Orthorhombic Hg3Zn3Ga2 from first principles

This crystal was built from Cd3Zn3Ga2 (Amm2; itself made from Cd3Ga by substitution) by replacing Cd by Hg.

Method
The geometry is from PBEsol (VASP, 450 eV cutoff) under symmetry constraints. Values from the machine-learned potential MACE-MPA-0 follow a separate relaxation.

Computing times, on virtual CPUs of a shared server
Method | k-points | One run
PBEsol (VASP) | 7×7×7 | 2.5 min on 1 CPU
MACE-MPA-0 | n/a | under 1 s on 1 CPU
One run is the wall time to compute the 8-atom cell from scratch, at fixed geometry with those k-points, plus any analysis of its bands, orbitals and charges, which differs between methods.

A machine-learned potential finds that this structure, once disturbed, distorts and gains at least 37 meV per atom. The density of states is a broadened average over interpolated bands, and can be 20% or more from the value at the Fermi level itself.

Properties
Property | PBEsol | MACE-MPA-0
Formation energy (eV/atom) | 0.099 | 0.108
Volume per atom (Å³) | 18.99 | 20.76
Density of states at E_F (states/eV per atom) | 0.37 | n/a

It has no band gap in PBEsol.

Stability
At 0 K, MACE-MPA-0 finds it unstable, with imaginary vibration at the zone centre (down to 29i cm⁻¹). In PBEsol it is unstable against its elements.

Structure
data_Hg3Zn3Ga2
_symmetry_space_group_name_H-M 'Amm2'
_symmetry_Int_Tables_number 38
_cell_length_a 5.131
_cell_length_b 6.464
_cell_length_c 9.159
_cell_angle_alpha 90
_cell_angle_beta 90
_cell_angle_gamma 90
loop_
_atom_site_label
_atom_site_fract_x
_atom_site_fract_y
_atom_site_fract_z
Zn1 0.5 0 0.1821
Zn2 0 0.2059 0.0685
Ga1 0 0 0.3371
Ga2 0.5 0 0.6813
Hg1 0.5 0.2458 0.4357
Hg2 0 0 0.7912